Relaxed structures: Mg3Cd

The outermost plane of Cd on both faces of a (0001) film of Mg3Cd was replaced by Pd, Au or Pb. The film has 16 atoms in its cell. They relaxed, at the in-plane lattice that an earlier step gave it.

A (0001) film of Mg3Cd, about 10 Å thick, relaxed in PBE (GPAW):
16
Lattice="6.2993 0 0 -3.1496 5.4553 0 0 0 20.6503" pbc="T T F"
Mg 0 1.83 6.365
Cd 3.15 1.818 6.436
Mg -1.565 4.54 6.365
Mg 1.565 4.54 6.365
Mg 1.581 0.913 9.017
Mg 4.718 0.913 9.017
Cd 0 3.637 9.018
Mg 3.15 3.629 9.017
Mg 0 1.826 11.634
Cd 3.15 1.818 11.632
Mg -1.568 4.542 11.634
Mg 1.568 4.542 11.634
Cd 0 3.637 14.215
Mg 1.585 0.915 14.285
Mg 4.715 0.915 14.285
Mg 3.15 3.625 14.285

A (0001) film of Mg3Cd, about 10 Å thick, with Pd for the outermost Cd, relaxed in PBE (GPAW):
16
Lattice="6.2993 0 0 -3.1496 5.4553 0 0 0 20.9266" pbc="T T F"
Mg 0 1.836 6.613
Mg -1.56 4.537 6.613
Mg 1.56 4.537 6.613
Pd 3.15 1.818 7.069
Mg 1.605 0.927 9.118
Mg 4.694 0.927 9.118
Mg 3.15 3.602 9.118
Cd 0 3.637 9.209
Cd 3.15 1.818 11.717
Mg 0 1.854 11.808
Mg -1.544 4.528 11.808
Mg 1.544 4.528 11.808
Pd 0 3.637 13.858
Mg 1.59 0.918 14.314
Mg 4.709 0.918 14.314
Mg 3.15 3.619 14.314

A (0001) film of Mg3Cd, about 10 Å thick, with Au for the outermost Cd, relaxed in PBE (GPAW):
16
Lattice="6.2993 0 0 -3.1496 5.4553 0 0 0 20.9266" pbc="T T F"
Mg 0 1.836 6.618
Mg -1.56 4.537 6.618
Mg 1.56 4.537 6.618
Au 3.15 1.818 6.985
Mg 1.583 0.914 9.155
Mg 4.716 0.914 9.155
Cd 0 3.637 9.235
Mg 3.15 3.627 9.155
Cd 3.15 1.818 11.692
Mg 0 1.828 11.772
Mg -1.566 4.541 11.772
Mg 1.566 4.541 11.772
Au 0 3.637 13.941
Mg 1.59 0.918 14.309
Mg 4.709 0.918 14.309
Mg 3.15 3.619 14.309

A (0001) film of Mg3Cd, about 10 Å thick, with Pb for the outermost Cd, relaxed in PBE (GPAW):
16
Lattice="6.2993 0 0 -3.1496 5.4553 0 0 0 20.9266" pbc="T T F"
Mg 0 1.827 6.624
Pb 3.15 1.818 6.552
Mg -1.568 4.542 6.624
Mg 1.568 4.542 6.624
Mg 1.576 0.91 9.215
Mg 4.723 0.91 9.215
Cd 0 3.637 9.187
Mg 3.15 3.635 9.215
Mg 0 1.82 11.712
Cd 3.15 1.818 11.74
Mg -1.574 4.545 11.712
Mg 1.574 4.545 11.712
Mg 1.582 0.913 14.303
Mg 4.717 0.913 14.303
Mg 3.15 3.629 14.303
Pb 0 3.637 14.375
